Tetragonal YMoSi from first principles

This crystal was derived from YMnSi (P4/nmm) by replacing Mn by Mo.

Method
PBEsol: plane-wave DFT (VASP), gave the structure
SevenNet-0: machine-learned potential, relaxed for itself

Computing times, on virtual CPUs of a shared server
Method | k-points | One run
PBEsol (VASP) | 10×10×5 | 2.2 min on 1 CPU
r2SCAN (VASP) | 10×10×5 | 4.1 min on 2 CPUs
SevenNet-0 | n/a | under 1 s on 1 CPU
One run is the wall time to compute the 6-atom cell from scratch, at fixed geometry with those k-points, plus any analysis of its bands, orbitals and charges, which differs between methods.

A machine-learned potential finds that this structure, once disturbed, distorts and gains at least 5 meV per atom. The density of states is a broadened average over interpolated bands, and can be 20% or more from the value at the Fermi level itself.

Structure
Tetragonal, P4/nmm (No. 129, origin choice 1), with a = 3.858 Å, c = 7.602 Å
Si 2c (1/2, 0, 0.233)
Mo 2a (0, 0, 0)
Y 2c (0, 1/2, 0.355)

Properties
Method | Formation energy (eV/atom) | Volume per atom (Å³) | Density of states at E_F (states/eV per atom) | Highest phonon at Γ (cm⁻¹)
PBEsol | −0.583 | 18.86 | 0.76 | n/a
SevenNet-0 | −0.612 | 19.56 | n/a | 269

It has no band gap in PBEsol, and the states at the Fermi level are mainly Y d and Mo d.

Stability
At 0 K, PBEsol in the program GPAW finds it unstable against strain.